Relaxed structures: CsAgC2

In CsAgC2, a fraction x of the Cs atoms was replaced by K. Every composition used one cell of 12 atoms with 3 of these sites, and the atoms and the lattice relaxed.

CsAgC2 (C2/m), relaxed in r2SCAN (our DFT code):
{"group": "C2/m", "cell": {"a": 6.783, "b": 6.783, "c": 5.291, "beta": 90.02}, "sites": [["Ag", "2d", 0, 0.5, 0.5], ["C", "4i", 0, 0.5, 0.8828], ["Cs", "2a", 0, 0, 0]]}

CsAgC2 (started in C2/m), relaxed in PBEsol (our DFT code) (doubtful: it relaxed to a cell whose proportions differ from the given one's by over 8%):
{"group": "P4/mmm", "cell": {"a": 4.735, "c": 5.258}, "sites": [["Ag", "1d", 0.5, 0.5, 0.5], ["C", "2h", 0.5, 0.5, 0.1186], ["Cs", "1a", 0, 0, 0]]}

Cs2KAg3C6 (C2/m), relaxed in PBEsol (our DFT code) (doubtful: it relaxed to a cell whose proportions differ from the given one's by over 8%):
{"group": "C2/m", "cell": {"a": 12.283, "b": 6.521, "c": 8.345, "beta": 97.69}, "sites": [["Ag", "2c", 0, 0, 0.5], ["Ag", "4i", 0.1753, 0.5, 0.8504], ["C", "4i", 0.0417, 0.5, 0.9647], ["C", "4i", 0.1172, 0, 0.3542], ["C", "4i", 0.1942, 0, 0.2708], ["Cs", "4i", 0.168, 0.5, 0.3392], ["K", "2a", 0, 0, 0]]}

Cs2KAg3C6 (C2/m), relaxed in mBEEF (VASP):
{"group": "C2/m", "cell": {"a": 12.368, "b": 6.682, "c": 8.514, "beta": 96.85}, "sites": [["Ag", "2c", 0, 0, 0.5], ["Ag", "4i", 0.1748, 0.5, 0.8492], ["C", "4i", 0.041, 0.5, 0.9644], ["C", "4i", 0.117, 0, 0.353], ["C", "4i", 0.1936, 0, 0.2712], ["Cs", "4i", 0.1672, 0.5, 0.3387], ["K", "2a", 0, 0, 0]]}
